Relaxed structures from a DFT study of Re on Ge's site in GeSi (F-43m)

They can include metastable forms and reference structures, such as a clean host or a free molecule. Learned potentials proposed many of the starting structures, and made any amorphous part.

A periodic cell (Ge26ReSi27, charge -1), relaxed in r2SCAN:
54
Lattice="-8.3202 0 8.3202 0 8.3202 8.3202 -8.3202 8.3202 0" pbc="T T T"
Si -6.919 6.933 4.139
Si -4.152 4.158 4.153
Si -9.698 9.707 4.152
Ge -5.54 5.546 5.538
Ge -8.312 8.304 5.533
Ge -11.083 11.086 5.541
Si -6.92 4.149 6.918
Si -9.697 6.921 6.927
Si -4.141 6.933 6.918
Si -12.471 9.704 6.926
Si -6.924 9.696 6.926
Si -9.697 12.476 6.926
Ge -8.311 5.523 8.314
Ge -11.09 8.304 8.313
Ge -5.532 8.304 8.315
Ge -13.866 11.072 8.315
Ge -8.312 11.081 8.313
Ge -11.071 13.867 8.313
Si -9.645 15.285 9.65
Si -9.706 4.149 9.708
Si -12.484 6.933 9.707
Si -6.926 6.921 9.701
Si -15.288 9.651 9.659
Si -9.699 9.696 9.701
Si -4.151 9.706 9.703
Si -12.476 12.473 9.688
Si -6.927 12.477 9.701
Ge -11.085 5.546 11.087
Ge -13.86 8.341 11.084
Ge -8.311 8.305 11.095
Ge -16.626 11.074 11.079
Ge -11.082 11.093 11.083
Ge -5.543 11.087 11.086
Ge -13.85 13.856 11.093
Ge -8.319 13.864 11.077
Ge -11.068 16.632 11.072
Si -9.706 6.934 12.487
Si -12.473 9.722 12.471
Si -6.925 9.706 12.478
Si -15.255 12.475 12.469
Si -9.691 12.474 12.478
Si -12.472 15.269 12.474
Ge -11.087 8.341 13.86
Ge -13.863 11.093 13.862
Ge -8.32 11.074 13.868
Ge -16.628 13.867 13.873
Ge -11.092 13.856 13.854
Ge -13.874 16.631 13.877
Si -9.663 9.655 15.284
Si -12.467 12.472 15.255
Si -15.294 15.283 15.299
Ge -11.079 11.074 16.631
Ge -13.87 13.864 16.632
Re -16.633 16.632 16.63

A periodic cell (Ge26ReSi27, charge -3), relaxed in r2SCAN:
54
Lattice="-8.3202 0 8.3202 0 8.3202 8.3202 -8.3202 8.3202 0" pbc="T T T"
Ge -2.752 5.502 2.765
Ge -5.536 8.315 2.786
Ge -8.268 11.018 2.756
Si -4.155 4.134 4.166
Si -6.919 6.899 4.15
Si -9.713 9.699 4.15
Ge -8.318 8.291 5.535
Ge -2.833 8.268 5.481
Ge -5.538 11.078 5.539
Ge -5.554 5.502 5.572
Ge -11.083 11.07 5.563
Si -6.937 4.088 6.942
Si -9.71 6.904 6.93
Si -4.141 6.891 6.943
Si -12.496 9.698 6.933
Si -6.93 9.688 6.934
Si -9.71 12.491 6.933
Re -8.461 0.272 8.189
Ge -8.321 5.497 8.319
Ge -11.105 8.29 8.322
Ge -5.536 8.289 8.321
Ge -8.316 11.087 8.325
Ge -13.896 11.011 8.377
Ge -11.025 13.899 8.377
Si -9.495 15.418 9.544
Si -9.698 4.09 9.705
Si -12.493 6.9 9.72
Si -6.928 6.899 9.712
Si -15.308 9.474 9.671
Si -9.706 9.688 9.71
Si -4.144 9.698 9.703
Si -12.477 12.467 9.68
Si -6.926 12.5 9.714
Ge -8.356 13.913 11.032
Ge -11.04 16.6 11.041
Ge -8.318 8.29 11.104
Ge -11.101 11.079 11.101
Ge -5.552 11.068 11.086
Ge -13.848 13.835 11.112
Si -9.711 12.521 12.431
Si -9.697 6.889 12.496
Si -12.496 9.682 12.462
Si -6.937 9.701 12.493
Si -15.277 12.47 12.488
Si -12.493 15.306 12.473
Ge -8.371 11.109 13.811
Ge -11.121 13.859 13.84
Ge -16.587 13.896 13.934
Ge -13.926 16.602 13.922
Si -9.889 9.76 15.058
Si -12.527 12.52 15.253
Si -15.43 15.422 15.463
Ge -11.143 11.105 16.589
Ge -13.934 13.917 16.602

A periodic cell (Ge26ReSi27, charge -2, atomic moments summing to 0.5 μB), relaxed in r2SCAN:
54
Lattice="-8.3202 0 8.3202 0 8.3202 8.3202 -8.3202 8.3202 0" pbc="T T T"
Ge -2.771 5.521 2.759
Ge -5.532 8.313 2.791
Ge -8.297 11.058 2.768
Si -6.937 6.916 4.144
Si -9.718 9.702 4.146
Si -4.166 4.147 4.155
Ge -8.328 8.302 5.533
Ge -2.807 8.314 5.512
Ge -11.098 11.076 5.547
Ge -5.55 11.086 5.537
Ge -5.562 5.522 5.55
Si -6.943 4.117 6.928
Si -9.715 6.914 6.926
Si -4.154 6.915 6.923
Si -12.497 9.7 6.926
Si -6.938 9.694 6.927
Si -9.718 12.483 6.923
Re -8.353 0.123 8.29
Ge -8.327 5.513 8.314
Ge -11.109 8.3 8.314
Ge -5.544 8.299 8.314
Ge -13.88 11.055 8.344
Ge -8.327 11.087 8.315
Ge -11.065 13.88 8.337
Si -9.595 15.335 9.597
Si -9.711 4.117 9.7
Si -12.498 6.915 9.706
Si -6.939 6.915 9.703
Si -15.256 9.601 9.715
Si -9.715 9.695 9.703
Si -4.157 9.703 9.7
Si -12.483 12.478 9.686
Si -6.938 12.488 9.705
Ge -8.328 8.3 11.097
Ge -11.106 11.086 11.09
Ge -5.559 11.078 11.081
Ge -13.862 13.85 11.098
Ge -8.351 13.884 11.056
Ge -11.068 16.613 11.055
Si -9.717 6.914 12.487
Si -12.49 9.699 12.471
Si -6.94 9.704 12.483
Si -15.272 12.48 12.481
Si -9.711 12.493 12.456
Si -12.491 15.284 12.471
Ge -8.361 11.083 13.841
Ge -11.116 13.856 13.846
Ge -16.624 13.879 13.894
Ge -13.908 16.613 13.894
Si -9.759 9.671 15.194
Si -12.503 12.492 15.253
Si -15.369 15.335 15.365
Ge -11.116 11.081 16.601
Ge -13.908 13.884 16.613

A periodic cell (Ge63ReSi64, charge -2, atomic moments summing to 0.5 μB), relaxed in r2SCAN:
128
Lattice="-11.0936 0 11.0936 0 11.0936 11.0936 -11.0936 11.0936 0" pbc="T T T"
Si -9.705 9.708 4.146
Si -12.484 12.487 4.148
Si -4.158 4.16 4.158
Si -6.935 6.938 4.158
Ge -5.547 5.546 5.547
Ge -8.326 8.326 5.545
Ge -11.094 11.095 5.533
Ge -13.861 13.864 5.545
Si -6.936 4.159 6.935
Si -9.705 6.93 6.932
Si -4.159 6.938 6.934
Si -12.479 9.712 6.926
Si -6.928 9.712 6.928
Si -15.256 12.487 6.931
Si -9.711 12.482 6.926
Si -12.482 15.263 6.931
Ge -8.331 5.532 8.33
Ge -11.096 8.318 8.317
Ge -5.544 8.327 8.326
Ge -13.869 11.092 8.318
Ge -8.319 11.097 8.317
Ge -16.642 13.864 8.326
Ge -11.091 13.872 8.319
Ge -13.859 16.649 8.328
Si -9.711 4.131 9.709
Si -12.477 6.928 9.71
Si -6.933 6.93 9.703
Si -15.261 9.712 9.708
Si -9.706 9.707 9.704
Si -4.145 9.708 9.706
Si -18.04 12.486 9.703
Si -12.481 12.485 9.705
Si -6.929 12.482 9.709
Si -15.256 15.262 9.705
Si -9.71 15.269 9.709
Si -12.483 18.053 9.703
Re -11.121 0.116 11.067
Ge -11.094 5.526 11.092
Ge -13.87 8.317 11.091
Ge -8.319 8.318 11.095
Ge -16.654 11.095 11.093
Ge -11.094 11.094 11.093
Ge -5.534 11.095 11.093
Ge -19.427 13.839 11.117
Ge -13.868 13.872 11.095
Ge -8.32 13.873 11.091
Ge -16.638 16.644 11.102
Ge -11.094 16.663 11.093
Ge -13.835 19.446 11.115
Si -12.372 20.886 12.396
Si -12.477 4.132 12.477
Si -15.255 6.93 12.482
Si -9.711 6.927 12.475
Si -18.042 9.709 12.481
Si -12.482 9.707 12.481
Si -6.927 9.712 12.477
Si -20.801 12.388 12.484
Si -15.26 12.482 12.476
Si -9.706 12.485 12.481
Si -4.146 12.485 12.481
Si -18.033 15.252 12.469
Si -12.477 15.268 12.476
Si -6.932 15.263 12.48
Si -15.246 18.043 12.467
Si -9.704 18.053 12.482
Ge -11.113 19.436 13.849
Ge -13.836 22.174 13.838
Ge -13.857 5.532 13.857
Ge -16.642 8.326 13.86
Ge -11.092 8.317 13.867
Ge -19.388 11.103 13.894
Ge -13.87 11.097 13.868
Ge -8.319 11.092 13.868
Ge -22.163 13.841 13.856
Ge -16.644 13.871 13.869
Ge -11.096 13.873 13.867
Ge -5.544 13.864 13.858
Ge -19.412 16.637 13.868
Ge -8.328 16.649 13.859
Ge -13.867 16.653 13.866
Ge -16.634 19.415 13.868
Si -20.81 15.254 15.248
Si -15.251 15.26 15.248
Si -12.472 18.039 15.248
Si -15.246 20.821 15.243
Si -12.483 6.93 15.253
Si -15.259 9.711 15.258
Si -9.71 9.711 15.259
Si -18.014 12.48 15.265
Si -12.477 12.481 15.258
Si -6.933 12.488 15.253
Si -9.707 15.263 15.254
Si -18.027 18.033 15.253
Ge -13.861 8.326 16.643
Ge -16.643 11.11 16.637
Ge -5.548 11.093 16.639
Ge -19.411 13.871 16.635
Ge -13.87 13.871 16.641
Ge -8.328 13.864 16.642
Ge -22.178 16.644 16.642
Ge -16.64 16.642 16.64
Ge -11.104 16.647 16.635
Ge -19.412 19.415 16.646
Ge -13.87 19.416 16.632
Ge -11.094 11.095 16.653
Si -12.481 9.708 18.041
Si -15.272 12.482 18.009
Si -9.705 12.486 18.039
Si -18.032 15.26 18.03
Si -12.475 15.262 18.022
Si -20.813 18.042 18.034
Si -15.255 18.036 18.025
Si -18.038 20.821 18.034
Ge -13.901 11.101 19.379
Ge -16.638 13.871 19.411
Ge -11.117 13.86 19.406
Ge -13.871 16.64 19.41
Ge -19.414 16.653 19.413
Ge -22.165 19.445 19.442
Ge -16.648 19.416 19.41
Ge -19.443 22.174 19.443
Si -12.519 12.448 20.755
Si -15.256 15.26 20.807
Si -18.033 18.04 20.809
Si -20.889 20.887 20.905
Ge -13.869 13.858 22.164
Ge -16.645 16.646 22.177
Ge -19.435 19.439 22.166

A periodic cell (Ge63ReSi64, charge -1), relaxed in r2SCAN:
128
Lattice="-11.0936 0 11.0936 0 11.0936 11.0936 -11.0936 11.0936 0" pbc="T T T"
Re -11.093 11.091 0
Ge -5.543 2.771 2.77
Ge -8.322 5.552 2.772
Si -4.159 4.16 4.158
Si -6.933 6.935 4.161
Si -9.708 9.708 4.155
Si -12.482 12.482 4.151
Ge -5.547 0.001 5.547
Ge -2.77 2.772 5.543
Ge -11.096 5.549 5.546
Ge -5.547 5.546 5.547
Ge -13.865 8.321 5.545
Ge -8.324 8.325 5.544
Ge -11.097 11.096 5.543
Ge -8.324 2.771 5.551
Si -6.935 4.16 6.935
Si -9.703 6.932 6.932
Si -4.161 6.935 6.932
Si -12.479 9.708 6.934
Si -6.932 9.705 6.932
Si -15.255 12.485 6.932
Si -9.707 12.479 6.93
Si -12.483 15.256 6.931
Ge -5.551 2.772 8.323
Ge -8.325 5.544 8.325
Ge -2.772 5.551 8.322
Ge -16.644 8.321 8.323
Ge -11.092 8.319 8.32
Ge -5.543 8.325 8.324
Ge -13.868 11.097 8.319
Ge -8.318 11.096 8.318
Ge -11.093 13.869 8.317
Ge -8.323 16.646 8.324
Si -9.708 4.153 9.707
Si -12.48 6.932 9.706
Si -6.932 6.933 9.703
Si -15.252 9.707 9.708
Si -9.706 9.709 9.705
Si -4.155 9.709 9.708
Si -18.035 12.483 9.705
Si -12.481 12.485 9.706
Si -6.929 12.479 9.707
Si -15.256 15.257 9.704
Si -9.709 15.255 9.71
Si -12.482 18.034 9.705
Ge -16.641 5.549 11.092
Ge -11.094 5.543 11.093
Ge -5.547 5.549 11.096
Ge -13.867 8.319 11.096
Ge -8.321 8.319 11.091
Ge -16.645 11.095 11.09
Ge -11.094 11.097 11.094
Ge -5.543 11.095 11.098
Ge -19.418 13.865 11.101
Ge -13.871 13.869 11.094
Ge -8.316 13.869 11.093
Ge -11.094 16.648 11.093
Ge -13.862 19.422 11.099
Si -20.839 12.445 12.439
Si -12.444 20.839 12.442
Si -12.479 4.152 12.479
Si -15.256 6.933 12.484
Si -9.707 6.932 12.48
Si -18.032 9.709 12.479
Si -12.481 9.709 12.481
Si -6.935 9.707 12.479
Si -15.258 12.479 12.479
Si -9.706 12.485 12.481
Si -4.151 12.482 12.481
Si -18.026 15.254 12.478
Si -12.478 15.255 12.477
Si -6.932 15.256 12.483
Si -15.252 18.03 12.475
Si -9.706 18.034 12.481
Ge -13.863 5.544 13.862
Ge -16.644 8.325 13.864
Ge -11.096 8.319 13.868
Ge -5.544 8.322 13.865
Ge -19.425 11.098 13.856
Ge -13.87 11.095 13.869
Ge -8.319 11.098 13.868
Ge -22.179 13.863 13.862
Ge -16.643 13.868 13.87
Ge -11.095 13.869 13.871
Ge -19.413 16.64 13.869
Ge -13.864 16.646 13.864
Ge -11.098 19.423 13.859
Ge -13.863 22.179 13.863
Si -18.032 12.473 15.249
Si -15.251 15.258 15.25
Si -12.484 6.932 15.255
Si -15.256 9.705 15.255
Si -9.708 9.708 15.253
Si -12.48 12.479 15.258
Si -6.932 12.485 15.255
Si -20.803 15.254 15.255
Si -9.704 15.256 15.256
Si -18.025 18.029 15.254
Si -12.474 18.031 15.251
Si -15.254 20.803 15.255
Ge -11.091 5.549 16.641
Ge -13.864 8.325 16.644
Ge -8.322 8.321 16.642
Ge -16.641 11.098 16.64
Ge -11.091 11.095 16.645
Ge -19.411 13.867 16.638
Ge -13.871 13.868 16.642
Ge -16.64 16.64 16.641
Si -12.479 9.709 18.032
Si -15.25 12.473 18.031
Si -9.706 12.482 18.036
Si -18.031 15.258 18.03
Si -12.479 15.254 18.025
Si -20.806 18.03 18.029
Si -15.255 18.03 18.027
Si -18.026 20.803 18.026
Ge -13.857 11.099 19.424
Ge -16.638 13.868 19.41
Ge -11.102 13.865 19.418
Ge -13.869 16.639 19.412
Ge -22.183 19.422 19.421
Ge -19.417 22.18 19.418
Si -12.439 12.444 20.839
Si -15.255 15.254 20.803
Si -18.03 18.031 20.807
Si -20.838 20.84 20.837
Ge -13.862 13.863 22.179
Ge -19.422 19.424 22.183

A periodic cell (Ge63ReSi64, charge -2, atomic moments summing to 0.3 μB), relaxed in r2SCAN:
128
Lattice="-11.0936 0 11.0936 0 11.0936 11.0936 -11.0936 11.0936 0" pbc="T T T"
Si -9.707 9.709 4.146
Si -12.481 12.485 4.147
Si -4.158 4.159 4.158
Si -6.936 6.936 4.156
Ge -5.549 0.003 5.546
Ge -5.547 5.55 5.546
Ge -8.323 8.329 5.54
Ge -11.095 11.097 5.538
Ge -13.861 13.866 5.543
Si -6.934 4.159 6.933
Si -9.703 6.935 6.928
Si -4.156 6.936 6.935
Si -12.48 9.709 6.928
Si -6.932 9.708 6.93
Si -15.253 12.485 6.932
Si -9.709 12.483 6.929
Si -12.481 15.259 6.931
Ge -8.324 5.547 8.321
Ge -11.095 8.32 8.317
Ge -5.542 8.329 8.321
Ge -13.868 11.095 8.319
Ge -8.319 11.098 8.318
Ge -16.644 13.866 8.325
Ge -11.092 13.875 8.319
Ge -13.86 16.648 8.326
Si -9.706 4.151 9.702
Si -12.479 6.931 9.707
Si -6.93 6.935 9.702
Si -15.258 9.709 9.707
Si -9.706 9.707 9.705
Si -4.147 9.709 9.704
Si -18.039 12.485 9.705
Si -12.482 12.487 9.704
Si -6.93 12.483 9.707
Si -15.254 15.259 9.705
Si -9.709 15.265 9.708
Si -12.483 18.049 9.704
Re -11.104 0.019 11.1
Ge -8.329 2.771 11.102
Ge -11.095 5.538 11.093
Ge -5.549 5.549 11.099
Ge -16.642 5.553 11.087
Ge -13.87 8.32 11.092
Ge -8.318 8.32 11.095
Ge -16.651 11.096 11.093
Ge -11.095 11.098 11.094
Ge -5.538 11.097 11.092
Ge -13.868 13.874 11.096
Ge -8.32 13.875 11.091
Ge -11.095 16.661 11.092
Ge -13.863 19.427 11.106
Si -20.834 12.443 12.436
Si -12.438 20.844 12.434
Si -12.484 4.151 12.481
Si -15.257 6.936 12.483
Si -9.708 6.93 12.478
Si -18.04 9.708 12.481
Si -12.482 9.706 12.481
Si -6.928 9.71 12.478
Si -15.257 12.482 12.477
Si -9.705 12.486 12.481
Si -4.148 12.485 12.478
Si -18.028 15.254 12.475
Si -12.478 15.265 12.477
Si -6.933 15.26 12.48
Si -15.254 18.029 12.473
Si -9.706 18.049 12.48
Ge -13.865 5.546 13.863
Ge -16.646 8.328 13.864
Ge -11.093 8.32 13.869
Ge -19.422 11.109 13.859
Ge -13.869 11.098 13.867
Ge -8.32 11.094 13.867
Ge -22.177 13.862 13.855
Ge -16.641 13.875 13.866
Ge -11.096 13.875 13.866
Ge -5.544 13.867 13.86
Ge -19.412 16.641 13.868
Ge -13.871 16.648 13.867
Ge -8.327 16.649 13.859
Ge -16.636 19.416 13.868
Ge -11.107 19.429 13.858
Ge -13.859 22.182 13.856
Si -20.806 15.254 15.249
Si -12.477 18.031 15.25
Si -15.252 20.813 15.25
Si -12.485 6.936 15.254
Si -15.254 9.707 15.252
Si -9.709 9.71 15.257
Si -18.027 12.484 15.25
Si -12.478 12.482 15.254
Si -6.934 12.486 15.251
Si -15.254 15.258 15.251
Si -9.705 15.26 15.252
Si -18.03 18.034 15.251
Ge -11.09 5.551 16.638
Ge -13.865 8.328 16.644
Ge -8.32 8.323 16.645
Ge -16.642 11.103 16.637
Ge -19.414 13.874 16.638
Ge -13.869 13.875 16.637
Ge -8.326 13.867 16.642
Ge -16.642 16.648 16.639
Ge -11.101 16.645 16.638
Ge -13.869 19.417 16.634
Ge -11.096 11.097 16.65
Si -12.483 9.708 18.038
Si -15.255 12.484 18.022
Si -9.707 12.486 18.038
Si -18.029 15.259 18.025
Si -12.479 15.257 18.022
Si -20.809 18.034 18.028
Si -15.253 18.034 18.026
Si -18.03 20.813 18.028
Ge -13.863 11.11 19.417
Ge -8.331 11.089 19.423
Ge -16.642 13.874 19.41
Ge -11.107 13.866 19.418
Ge -19.413 16.65 19.411
Ge -13.87 16.643 19.41
Ge -22.175 19.432 19.423
Ge -16.647 19.417 19.411
Si -12.442 12.445 20.828
Si -15.254 15.256 20.803
Si -18.033 18.036 20.806
Si -20.855 20.863 20.851
Ge -13.859 13.863 22.172
Ge -19.428 19.434 22.174

A periodic cell (Ge26ReSi27, charge -1), relaxed in HSE06:
54
Lattice="-8.3202 0 8.3202 0 8.3202 8.3202 -8.3202 8.3202 0" pbc="T T T"
Si -6.919 6.933 4.142
Si -4.152 4.159 4.153
Si -9.699 9.708 4.151
Ge -5.54 5.543 5.539
Ge -8.312 8.307 5.534
Ge -11.083 11.085 5.54
Si -6.921 4.15 6.919
Si -9.697 6.925 6.928
Si -4.144 6.933 6.918
Si -12.472 9.708 6.925
Si -6.925 9.698 6.927
Si -9.7 12.478 6.924
Ge -8.312 5.525 8.314
Ge -11.09 8.306 8.313
Ge -5.532 8.307 8.314
Ge -13.863 11.077 8.316
Ge -8.312 11.084 8.314
Ge -11.077 13.863 8.311
Re -8.311 16.616 8.314
Si -9.705 4.15 9.706
Si -12.481 6.933 9.707
Si -6.926 6.925 9.699
Si -15.28 9.66 9.665
Si -9.698 9.698 9.7
Si -4.15 9.708 9.701
Si -12.474 12.475 9.692
Si -6.924 12.478 9.703
Si -9.659 15.276 9.662
Ge -11.085 5.543 11.087
Ge -13.86 8.336 11.085
Ge -8.311 8.307 11.095
Ge -16.626 11.078 11.083
Ge -11.084 11.088 11.085
Ge -5.54 11.085 11.086
Ge -13.855 13.855 11.09
Ge -8.315 13.861 11.081
Ge -11.076 16.634 11.078
Si -9.707 6.934 12.484
Si -12.474 9.713 12.472
Si -6.925 9.709 12.478
Si -15.253 12.476 12.472
Si -9.693 12.476 12.474
Si -12.472 15.261 12.473
Ge -11.086 8.338 13.861
Ge -13.861 11.088 13.861
Ge -8.321 11.079 13.864
Ge -16.631 13.863 13.868
Ge -11.089 13.855 13.857
Ge -13.866 16.634 13.869
Si -9.666 9.662 15.278
Si -12.47 12.474 15.254
Si -15.282 15.276 15.287
Ge -11.081 11.077 16.628
Ge -13.865 13.861 16.633

A periodic cell (Ge26ReSi27, charge -2, net moment 1 μB), relaxed in HSE06:
54
Lattice="-8.3202 0 8.3202 0 8.3202 8.3202 -8.3202 8.3202 0" pbc="T T T"
Ge -2.773 5.528 2.761
Ge -5.529 8.315 2.793
Ge -8.297 11.051 2.76
Si -6.939 6.914 4.137
Si -9.717 9.702 4.144
Si -4.168 4.149 4.153
Ge -5.561 5.528 5.548
Ge -8.326 8.299 5.531
Ge -2.809 8.306 5.511
Ge -11.095 11.077 5.547
Si -6.939 4.119 6.924
Si -9.716 6.915 6.926
Si -4.153 6.914 6.929
Si -12.499 9.701 6.924
Si -6.94 9.699 6.926
Si -9.717 12.488 6.924
Re -8.356 0.138 8.288
Ge -8.328 5.509 8.313
Ge -11.111 8.3 8.315
Ge -5.546 8.302 8.315
Ge -13.887 11.048 8.344
Ge -8.326 11.091 8.316
Ge -11.06 13.883 8.343
Si -9.581 15.34 9.588
Si -9.716 4.119 9.704
Si -12.505 6.914 9.704
Si -6.939 6.913 9.701
Si -15.256 9.591 9.714
Si -9.715 9.698 9.701
Si -4.156 9.704 9.701
Si -12.487 12.477 9.678
Si -6.937 12.495 9.704
Ge -11.061 16.611 11.048
Ge -8.326 8.301 11.095
Ge -11.106 11.09 11.089
Ge -5.561 11.078 11.08
Ge -13.861 13.848 11.1
Ge -8.358 13.88 11.056
Si -9.711 6.914 12.488
Si -12.487 9.7 12.474
Si -6.94 9.704 12.485
Si -15.281 12.479 12.476
Si -9.707 12.487 12.464
Si -12.491 15.292 12.471
Ge -8.361 11.075 13.85
Ge -11.117 13.855 13.846
Ge -13.871 11.09 13.856
Ge -16.618 13.881 13.899
Ge -13.915 16.61 13.901
Si -9.759 9.659 15.192
Si -12.496 12.485 15.258
Si -15.379 15.341 15.378
Ge -11.106 11.071 16.601
Ge -13.908 13.882 16.604

A periodic cell (Ge26ReSi27, net moment 1 μB), relaxed in HSE06:
54
Lattice="-8.3202 0 8.3202 0 8.3202 8.3202 -8.3202 8.3202 0" pbc="T T T"
Ge -2.78 0.036 2.778
Si -6.924 6.935 4.14
Si -4.153 4.163 4.151
Si -9.692 9.715 4.163
Ge -5.526 0.036 5.528
Ge -8.308 2.77 5.544
Ge -5.539 5.549 5.532
Ge -8.31 8.306 5.536
Ge -11.083 11.095 5.541
Ge -8.324 13.856 5.542
Si -6.919 4.165 6.917
Si -9.697 6.929 6.927
Si -4.149 6.933 6.921
Si -12.463 9.719 6.935
Si -6.925 9.698 6.926
Si -9.7 12.475 6.935
Ge -11.065 2.755 8.312
Ge -5.557 2.76 8.309
Ge -8.312 5.532 8.313
Ge -11.09 8.306 8.312
Ge -5.535 8.309 8.313
Ge -8.313 11.078 8.313
Ge -11.093 13.857 8.311
Re -8.307 16.536 8.317
Si -9.71 4.166 9.704
Si -12.478 6.931 9.7
Si -6.928 6.93 9.697
Si -15.309 9.679 9.659
Si -9.701 9.697 9.698
Si -4.161 9.721 9.689
Si -12.484 12.466 9.698
Si -6.926 12.477 9.689
Si -9.721 15.266 9.721
Ge -8.324 2.772 11.083
Ge -11.088 5.55 11.091
Ge -13.867 8.324 11.073
Ge -8.314 8.308 11.088
Ge -11.086 11.084 11.081
Ge -5.543 11.095 11.083
Ge -13.863 13.856 11.085
Ge -8.306 13.853 11.084
Si -9.703 6.938 12.482
Si -12.473 9.713 12.469
Si -6.935 9.717 12.464
Si -15.247 12.473 12.473
Si -9.701 12.47 12.472
Si -12.473 15.246 12.473
Ge -11.082 8.326 13.868
Ge -13.861 11.083 13.861
Ge -11.083 13.856 13.86
Si -12.458 12.461 15.244
Si -15.223 15.262 15.227
Si -9.635 9.669 15.287
Ge -13.849 13.851 16.629

A periodic cell (Ge26ReSi27, charge -3), relaxed in HSE06:
54
Lattice="-8.3202 0 8.3202 0 8.3202 8.3202 -8.3202 8.3202 0" pbc="T T T"
Ge -8.264 11.005 2.747
Ge -2.757 5.511 2.764
Ge -5.524 8.315 2.798
Si -6.927 6.899 4.138
Si -9.715 9.699 4.144
Si -4.156 4.135 4.164
Ge -8.319 8.292 5.531
Ge -2.838 8.263 5.48
Ge -5.555 5.51 5.564
Ge -11.082 11.069 5.563
Si -6.93 4.09 6.941
Si -9.71 6.907 6.932
Si -4.14 6.887 6.949
Si -12.502 9.698 6.929
Si -6.934 9.694 6.932
Si -9.71 12.497 6.931
Re -8.464 0.294 8.189
Ge -8.321 5.494 8.321
Ge -11.11 8.292 8.322
Ge -5.535 8.294 8.32
Ge -8.315 11.095 8.325
Ge -13.903 11.002 8.381
Ge -11.015 13.904 8.384
Si -9.476 15.42 9.536
Si -9.7 4.09 9.712
Si -12.505 6.899 9.713
Si -6.928 6.901 9.71
Si -15.297 9.458 9.68
Si -9.708 9.694 9.706
Si -4.141 9.698 9.707
Si -12.483 12.473 9.665
Si -6.926 12.509 9.716
Ge -8.371 13.904 11.034
Ge -11.03 16.591 11.031
Ge -8.32 8.293 11.103
Ge -11.106 11.088 11.093
Ge -5.556 11.069 11.084
Ge -13.849 13.834 11.112
Si -9.71 12.511 12.443
Si -9.691 6.887 12.499
Si -12.49 9.692 12.47
Si -6.932 9.697 12.497
Si -15.292 12.474 12.481
Si -12.493 15.313 12.47
Ge -8.367 11.1 13.82
Ge -11.122 13.86 13.841
Ge -13.866 11.088 13.856
Ge -16.579 13.901 13.943
Ge -13.934 16.59 13.933
Si -9.886 9.744 15.058
Si -12.516 12.51 15.256
Si -15.44 15.424 15.483
Ge -11.132 11.094 16.59
Ge -13.933 13.908 16.589

A periodic cell (Ge26ReSi27, charge -1), relaxed in DD-RSH-CAM:
54
Lattice="-8.3202 0 8.3202 0 8.3202 8.3202 -8.3202 8.3202 0" pbc="T T T"
Si -6.919 6.933 4.139
Si -4.152 4.158 4.153
Si -9.698 9.707 4.152
Ge -5.54 5.546 5.538
Ge -8.312 8.304 5.533
Ge -11.083 11.086 5.541
Si -6.92 4.149 6.918
Si -9.697 6.921 6.927
Si -4.141 6.933 6.918
Si -12.471 9.704 6.926
Si -6.924 9.696 6.926
Si -9.697 12.476 6.926
Ge -8.311 5.523 8.314
Ge -11.09 8.304 8.313
Ge -5.532 8.304 8.315
Ge -13.866 11.072 8.315
Ge -8.312 11.081 8.313
Ge -11.071 13.867 8.313
Si -9.645 15.285 9.65
Si -9.706 4.149 9.708
Si -12.484 6.933 9.707
Si -6.926 6.921 9.701
Si -15.288 9.651 9.659
Si -9.699 9.696 9.701
Si -4.151 9.706 9.703
Si -12.476 12.473 9.688
Si -6.927 12.477 9.701
Ge -11.085 5.546 11.087
Ge -13.86 8.341 11.084
Ge -8.311 8.305 11.095
Ge -16.626 11.074 11.079
Ge -11.082 11.093 11.083
Ge -5.543 11.087 11.086
Ge -13.85 13.856 11.093
Ge -8.319 13.864 11.077
Ge -11.068 16.632 11.072
Si -9.706 6.934 12.487
Si -12.473 9.722 12.471
Si -6.925 9.706 12.478
Si -15.255 12.475 12.469
Si -9.691 12.474 12.478
Si -12.472 15.269 12.474
Ge -11.087 8.341 13.86
Ge -13.863 11.093 13.862
Ge -8.32 11.074 13.868
Ge -16.628 13.867 13.873
Ge -11.092 13.856 13.854
Ge -13.874 16.631 13.877
Si -9.663 9.655 15.284
Si -12.467 12.472 15.255
Si -15.294 15.283 15.299
Ge -11.079 11.074 16.631
Ge -13.87 13.864 16.632
Re -16.633 16.632 16.63

A periodic cell (Ge26ReSi27, charge -2, net moment 1 μB), relaxed in DD-RSH-CAM:
54
Lattice="-8.3202 0 8.3202 0 8.3202 8.3202 -8.3202 8.3202 0" pbc="T T T"
Ge -2.771 5.528 2.76
Ge -5.531 8.316 2.791
Ge -8.294 11.048 2.757
Si -6.938 6.915 4.136
Si -9.717 9.702 4.144
Si -4.168 4.15 4.153
Ge -5.562 5.528 5.55
Ge -8.326 8.299 5.531
Ge -2.806 8.308 5.514
Ge -11.096 11.077 5.547
Si -6.939 4.117 6.925
Si -9.716 6.915 6.926
Si -4.152 6.914 6.929
Si -12.499 9.701 6.925
Si -6.94 9.699 6.926
Si -9.717 12.489 6.924
Re -8.358 0.14 8.286
Ge -8.328 5.508 8.313
Ge -11.111 8.299 8.316
Ge -5.546 8.301 8.315
Ge -13.89 11.045 8.347
Ge -8.326 11.091 8.316
Ge -11.057 13.886 8.344
Si -9.576 15.346 9.583
Si -9.715 4.117 9.703
Si -12.506 6.915 9.704
Si -6.939 6.913 9.701
Si -15.263 9.583 9.708
Si -9.715 9.698 9.701
Si -4.155 9.704 9.701
Si -12.487 12.477 9.677
Si -6.937 12.496 9.705
Ge -11.058 16.609 11.045
Ge -8.326 8.3 11.095
Ge -11.106 11.09 11.09
Ge -5.561 11.077 11.08
Ge -13.86 13.848 11.1
Ge -8.359 13.883 11.053
Si -9.711 6.914 12.489
Si -12.486 9.699 12.475
Si -6.94 9.704 12.485
Si -15.282 12.479 12.476
Si -9.706 12.488 12.464
Si -12.491 15.294 12.471
Ge -11.118 13.854 13.846
Ge -13.871 11.09 13.856
Ge -8.363 11.072 13.852
Ge -16.616 13.884 13.902
Ge -13.918 16.609 13.904
Si -9.754 9.653 15.197
Si -12.496 12.486 15.26
Si -15.384 15.347 15.384
Ge -11.104 11.068 16.599
Ge -13.911 13.885 16.603
